Relaxed structures: Ge

In pure Ge, one Ge atom in 24 (site 2 of 2) was replaced by Be, Nb or Rh. All runs used one cell of 24 atoms, in which the atoms and the lattice relaxed.

Be substituting for Ge (site 2 of 2) in Ge (P43212), 1 in 24, relaxed in PBEsol:
24
Lattice="-6.0065 6.0161 -0.0025 -5.8266 -5.8365 0.0061 5.9147 -0.0952 6.7461" pbc="T T T"
Ge -5.363 0.633 0.016
Ge -5.12 -1.851 0.081
Ge -11.283 0.528 0.055
Be -5.215 4.086 0.105
Ge -8.082 -0.956 1.532
Ge -2.168 -1.02 1.529
Ge -2.349 -3.517 1.709
Ge -2.493 2.385 1.744
Ge -4.97 2.453 1.675
Ge -4.842 -3.69 1.757
Ge 1.926 -0.807 3.222
Ge -3.964 -0.775 3.283
Ge -6.445 -0.485 3.382
Ge -0.544 -0.521 3.367
Ge -6.652 2.001 3.472
Ge -0.783 1.965 3.523
Ge 2.166 1.048 4.916
Ge -3.799 1.104 4.933
Ge -3.516 3.603 5.048
Ge -3.56 -2.297 5.241
Ge -1.051 -2.202 5.155
Ge -1.003 3.769 5.303
Ge -1.929 0.809 6.597
Ge 4.016 0.769 6.598

Nb substituting for Ge (site 2 of 2) in Ge (P43212), 1 in 24, relaxed in PBEsol:
24
Lattice="-5.9169 5.9191 0.1332 -6.1154 -6.1145 0.1095 5.8594 0.1031 6.3626" pbc="T T T"
Ge -11.472 0.192 0.244
Ge -5.206 -1.653 0.261
Nb -4.928 3.813 0.926
Ge -1.887 -1.468 1.128
Ge -2.558 2.37 1.411
Ge -8.478 -1.246 1.479
Ge -5.169 -3.781 1.639
Ge -2.68 -3.787 1.725
Ge -4.864 1.699 2.532
Ge -4.268 -0.851 2.743
Ge -0.619 -0.633 3.098
Ge 1.875 -0.872 3.179
Ge -0.848 1.913 3.245
Ge -6.776 -0.839 3.368
Ge -1.208 -4.269 3.725
Ge 2.096 1.398 4.318
Ge -4.031 1.153 4.892
Ge -1.287 -2.081 5.046
Ge -3.841 -2.119 5.085
Ge -3.409 3.584 5.233
Ge -0.836 3.671 5.212
Ge 3.914 0.779 6.059
Ge -2.016 0.74 6.309
Ge 0.438 1.277 6.285

Rh substituting for Ge (site 2 of 2) in Ge (P43212), 1 in 24, relaxed in PBEsol:
24
Lattice="-5.8734 5.9956 -0.1325 -5.978 -6.1 -0.002 6.0089 -0.0277 6.6114" pbc="T T T"
Ge -5.221 -1.967 0.021
Ge -5.315 0.514 -0.048
Rh -5.443 4.255 0.456
Ge -2.114 -1.25 1.206
Ge -8.014 -1.216 1.349
Ge -4.925 -3.811 1.657
Ge -2.453 -3.719 1.668
Ge -4.868 2.209 1.727
Ge -2.374 2.404 1.683
Ge -3.864 -1.007 3.142
Ge 2.006 -0.849 3.128
Ge -0.479 -0.718 3.093
Ge -6.36 -0.705 3.157
Ge -6.699 1.757 3.414
Ge -0.636 1.813 3.418
Ge -3.589 1.023 4.595
Ge 2.213 1.169 4.706
Ge -3.31 3.515 4.828
Ge -1.145 -2.245 5.049
Ge -0.785 3.792 5.068
Ge -3.732 -2.435 5.286
Ge -1.776 0.656 6.324
Ge -5.252 0.456 6.369
Ge 4.078 0.82 6.361
